Computed properties of Sc6Al3InN10 (Amm2)

Sc6Al3InN10 was modelled from Sc3In2N5 (I4/mmm; itself made from ScN by substitution) by replacing 75% of the In by Al in an ordered pattern.

r2SCAN: meta-GGA DFT (VASP), gave the structure
mBJ: DFT with a model potential (VASP), at the r2SCAN geometry
PBE: plane-wave DFT (VASP), relaxed for itself

Computing times, on virtual CPUs of a shared server
Method | k-points | One run
r2SCAN (VASP) | 5×5×5 | 5.5 min on 4 CPUs
PBE (VASP) | 5×5×5 | 4 min on 2 CPUs
mBJ (VASP) | 5×5×5 | 24 min on 4 CPUs
One run is the wall time to compute the 20-atom cell from scratch, at fixed geometry with those k-points, plus any analysis of its bands, orbitals and charges, which differs between methods.

A machine-learned potential finds that this structure, once disturbed, distorts and gains at least 8 meV per atom. In r2SCAN, the conduction edge lies off the points of symmetry and was only roughly located, which at times puts the electron mass 10% or more off.

The crystal is orthorhombic (Amm2). Its primitive cell in extended XYZ format, in Å:
20
Lattice="0 0 4.4255 0 -4.427 0 10.9971 2.2135 0" pbc="T T T"
N 4.251 0 2.213
N 4.27 -2.214 0
N 2.183 0 0
N 2.198 -2.214 2.213
N 0.218 -2.214 0
N 10.981 -2.214 2.213
N 8.822 0 2.213
N 8.82 -2.214 0
N 6.503 0 0
N 6.727 -2.214 2.213
Sc 6.609 0 2.213
Sc 6.602 -2.214 0
Sc 4.306 0 0
Sc 4.297 -2.214 2.213
Sc 0.061 0 0
Sc 0.06 -2.214 2.213
Al 2.204 0 2.213
Al 2.201 -2.214 0
Al 8.823 -2.214 2.213
In 8.838 0 0

Method | Band gap (eV) | Formation energy (eV/atom) | Volume per atom (Å³) | Harmonic-mean electron mass (m_e)
r2SCAN | 0.76 | −1.626 | 10.77 | 0.297
mBJ | 1.21 | n/a | n/a | 0.401
PBE | 0.39 | −1.349 | 10.92 | 0.267

In r2SCAN the gap is nearly direct in this ordered cell; the valence edge is mainly N p; the conduction edge is mainly Sc d.

At 0 K, the machine-learned potential PET-OMat-S finds it unstable, with imaginary vibration at the zone centre (down to 103i cm⁻¹).